Relaxed structures: CsNaF2

Films of CsNaF2 with (11-20) faces were cut to different thicknesses. Each has the bulk's composition, and bare surfaces. Indices refer to the conventional cell of the ordered crystal (R-3m). The in-plane lattice was held at the bulk's, and all atoms relaxed.

CsNaF2 (R-3m), relaxed in PBE (GPAW):
{"group": "R-3m", "cell": {"a": 3.806, "c": 19.24}, "sites": [["Cs", "3b", 0, 0, 0.5], ["F", "6c", 0, 0, 0.2686], ["Na", "3a", 0, 0, 0]]}

CsNaF2 (R-3m), relaxed in PBEsol (SIESTA):
{"group": "R-3m", "cell": {"a": 3.732, "c": 18.825}, "sites": [["Cs", "3b", 0, 0, 0.5], ["F", "6c", 0, 0, 0.2681], ["Na", "3a", 0, 0, 0]]}

The (11-20) surface of CsNaF2 (R-3m), 3.8 Å film, relaxed in PBE (GPAW):
8
Lattice="6.7793 0.0003 0 -2.137 6.2362 0 0 0 14.9034" pbc="T T F"
Cs 3.39 0 6.149
F 0.834 1.846 6.783
F 3.808 4.391 6.783
Na -1.068 3.118 7.226
Na 0 0 7.678
F 4.876 1.272 8.121
F -0.234 4.964 8.121
Cs 2.321 3.118 8.755

The (11-20) surface of CsNaF2 (R-3m), 3.8 Å film, relaxed in PBEsol (SIESTA):
8
Lattice="6.6346 -0.0041 0 -2.0954 6.1147 0 0 0 14.9034" pbc="T T F"
Cs 3.317 -0.002 6.178
F 0.849 1.796 6.79
F 3.691 4.314 6.79
Na -1.048 3.057 7.188
Na 0 0 7.715
F 4.738 1.257 8.114
F -0.199 4.854 8.114
Cs 2.27 3.055 8.726

The (11-20) surface of CsNaF2 (R-3m), 5.7 Å film, relaxed in PBE (GPAW):
12
Lattice="6.7793 0.0003 0 -2.137 6.2362 0 0 0 16.8069" pbc="T T F"
Cs 3.39 0 6.197
F 0.62 1.669 6.637
F 4.022 4.568 6.637
Na -1.068 3.118 6.97
Na 0 0 8.403
F 4.747 1.477 8.403
Cs 2.321 3.118 8.403
F -0.104 4.759 8.403
Na -1.068 3.118 9.837
F 0.62 1.669 10.169
F 4.022 4.568 10.169
Cs 3.39 0 10.61

The (11-20) surface of CsNaF2 (R-3m), 5.7 Å film, relaxed in PBEsol (SIESTA):
12
Lattice="6.6346 -0.0041 0 -2.0954 6.1147 0 0 0 16.8069" pbc="T T F"
Cs 3.317 -0.002 6.276
F 0.636 1.611 6.677
F 3.903 4.5 6.677
Na -1.048 3.057 6.976
Na 0 0 8.403
F 4.628 1.436 8.403
Cs 2.27 3.055 8.403
F -0.089 4.675 8.403
Na -1.048 3.057 9.831
F 0.636 1.611 10.13
F 3.903 4.5 10.13
Cs 3.317 -0.002 10.531

The (11-20) surface of CsNaF2 (R-3m), 7.6 Å film, relaxed in PBE (GPAW):
16
Lattice="6.7793 0.0003 0 -2.137 6.2362 0 0 0 18.7103" pbc="T T F"
Cs 3.39 0 5.751
F 0.748 1.814 6.389
F 3.895 4.422 6.389
Na -1.068 3.118 6.946
Na 0 0 7.406
F 4.816 1.236 7.86
F -0.174 5.001 7.86
Cs 2.321 3.118 8.379
Cs 3.39 0 10.331
F 0.895 1.882 10.851
F 3.748 4.354 10.851
Na -1.068 3.118 11.304
Na 0 0 11.765
F 4.963 1.304 12.321
F -0.321 4.932 12.321
Cs 2.321 3.118 12.959

The (11-20) surface of CsNaF2 (R-3m), 7.6 Å film, relaxed in PBEsol (SIESTA):
16
Lattice="6.6346 -0.0041 0 -2.0954 6.1147 0 0 0 18.7103" pbc="T T F"
Cs 3.317 -0.002 5.892
F 0.76 1.746 6.48
F 3.779 4.365 6.48
Na -1.048 3.057 6.979
Na 0 0 7.574
F 4.69 1.238 7.955
F -0.151 4.873 7.955
Cs 2.27 3.055 8.413
Cs 3.317 -0.002 10.297
F 0.897 1.816 10.756
F 3.643 4.295 10.756
Na -1.048 3.057 11.136
Na 0 0 11.732
F 4.827 1.308 12.23
F -0.288 4.803 12.23
Cs 2.27 3.055 12.818

The (11-20) surface of CsNaF2 (R-3m), 9.5 Å film, relaxed in PBE (GPAW):
20
Lattice="6.7793 0.0003 0 -2.137 6.2362 0 0 0 20.6138" pbc="T T F"
Cs 3.39 0 5.863
F 0.667 1.692 6.372
F 3.975 4.544 6.372
Na -1.068 3.118 6.885
Na 0 0 7.744
F 4.795 1.372 8.036
F -0.153 4.864 8.036
Cs 2.321 3.118 8.185
Cs 3.39 0 10.307
F 0.755 1.874 10.307
Na -1.068 3.118 10.307
F 3.887 4.363 10.307
Cs 2.321 3.118 12.429
F 4.795 1.372 12.578
F -0.153 4.864 12.578
Na 0 0 12.87
Na -1.068 3.118 13.729
F 0.667 1.692 14.242
F 3.975 4.544 14.242
Cs 3.39 0 14.751

The (11-20) surface of CsNaF2 (R-3m), 9.5 Å film, relaxed in PBEsol (SIESTA):
20
Lattice="6.6346 -0.0041 0 -2.0954 6.1147 0 0 0 20.6138" pbc="T T F"
Cs 3.317 -0.002 6.204
F 0.709 1.6 6.689
F 3.831 4.511 6.689
Na -1.048 3.057 7.033
Na 0 0 8.304
F 4.664 1.457 8.283
F -0.125 4.653 8.283
Cs 2.27 3.055 8.392
Cs 3.317 -0.002 10.307
F 0.664 1.513 10.307
Na -1.048 3.057 10.307
F 3.875 4.598 10.307
Cs 2.27 3.055 12.222
Na 0 0 12.31
F 4.664 1.457 12.331
F -0.125 4.653 12.331
Na -1.048 3.057 13.581
F 0.709 1.6 13.925
F 3.831 4.511 13.925
Cs 3.317 -0.002 14.41
